Relaxed structures: GeSi2

Hydrostatic pressure was applied to GeSi2. The atoms and the lattice relaxed at each pressure.

GeSi2 (Imma), relaxed in r2SCAN (VASP):
{"group": "Imma", "cell": {"a": 3.897, "b": 11.69, "c": 5.509}, "sites": [["Ge", "4e", 0, 0.25, 0.3823], ["Si", "8h", 0, 0.0804, 0.6284]]}

GeSi2 (Imma), relaxed in LDA (GPAW):
{"group": "Imma", "cell": {"a": 3.873, "b": 11.619, "c": 5.474}, "sites": [["Ge", "4e", 0, 0.25, 0.3821], ["Si", "8h", 0, 0.0804, 0.6285]]}

GeSi2 (Imma), relaxed in rMS-RPBEl (VASP):
{"group": "Imma", "cell": {"a": 3.92, "b": 11.721, "c": 5.536}, "sites": [["Ge", "4e", 0, 0.25, 0.3811], ["Si", "8h", 0, 0.0806, 0.6285]]}

GeSi2 (Imma), at 2 GPa, relaxed in r2SCAN (VASP):
{"group": "Imma", "cell": {"a": 3.869, "b": 11.607, "c": 5.47}, "sites": [["Ge", "4e", 0, 0.25, 0.6177], ["Si", "8h", 0, 0.0805, 0.3716]]}

GeSi2 (Imma), at 2 GPa, relaxed in PBEsol (VASP):
{"group": "Imma", "cell": {"a": 3.866, "b": 11.594, "c": 5.463}, "sites": [["Ge", "4e", 0, 0.25, 0.3823], ["Si", "8h", 0, 0.0805, 0.6285]]}

GeSi2 (Imma), at 2 GPa, relaxed in LDA (GPAW):
{"group": "Imma", "cell": {"a": 3.846, "b": 11.537, "c": 5.435}, "sites": [["Ge", "4e", 0, 0.25, 0.3821], ["Si", "8h", 0, 0.0804, 0.6285]]}

GeSi2 (Imma), at 2 GPa, relaxed in rMS-RPBEl (VASP):
{"group": "Imma", "cell": {"a": 3.89, "b": 11.633, "c": 5.492}, "sites": [["Ge", "4e", 0, 0.25, 0.6192], ["Si", "8h", 0, 0.0807, 0.3716]]}

GeSi2 (Imma), at 4 GPa, relaxed in r2SCAN (VASP):
{"group": "Imma", "cell": {"a": 3.844, "b": 11.531, "c": 5.434}, "sites": [["Ge", "4e", 0, 0.25, 0.3824], ["Si", "8h", 0, 0.0805, 0.6284]]}

GeSi2 (Imma), at 4 GPa, relaxed in PBEsol (VASP):
{"group": "Imma", "cell": {"a": 3.84, "b": 11.516, "c": 5.425}, "sites": [["Ge", "4e", 0, 0.25, 0.6176], ["Si", "8h", 0, 0.0805, 0.3715]]}

GeSi2 (Imma), at 4 GPa, relaxed in LDA (GPAW):
{"group": "Imma", "cell": {"a": 3.821, "b": 11.462, "c": 5.399}, "sites": [["Ge", "4e", 0, 0.25, 0.3822], ["Si", "8h", 0, 0.0804, 0.6286]]}

GeSi2 (Imma), at 4 GPa, relaxed in rMS-RPBEl (VASP):
{"group": "Imma", "cell": {"a": 3.865, "b": 11.546, "c": 5.453}, "sites": [["Ge", "4e", 0, 0.25, 0.6196], ["Si", "8h", 0, 0.0808, 0.3716]]}

GeSi2 (Imma), at 6 GPa, relaxed in r2SCAN (VASP):
{"group": "Imma", "cell": {"a": 3.821, "b": 11.462, "c": 5.401}, "sites": [["Ge", "4e", 0, 0.25, 0.6176], ["Si", "8h", 0, 0.0805, 0.3715]]}

GeSi2 (Imma), at 6 GPa, relaxed in PBEsol (VASP):
{"group": "Imma", "cell": {"a": 3.817, "b": 11.445, "c": 5.392}, "sites": [["Ge", "4e", 0, 0.25, 0.3824], ["Si", "8h", 0, 0.0806, 0.6285]]}

GeSi2 (Imma), at 6 GPa, relaxed in LDA (GPAW):
{"group": "Imma", "cell": {"a": 3.798, "b": 11.394, "c": 5.366}, "sites": [["Ge", "4e", 0, 0.25, 0.3823], ["Si", "8h", 0, 0.0804, 0.6286]]}

GeSi2 (Imma), at 6 GPa, relaxed in rMS-RPBEl (VASP):
{"group": "Imma", "cell": {"a": 3.839, "b": 11.48, "c": 5.419}, "sites": [["Ge", "4e", 0, 0.25, 0.3807], ["Si", "8h", 0, 0.0808, 0.6283]]}
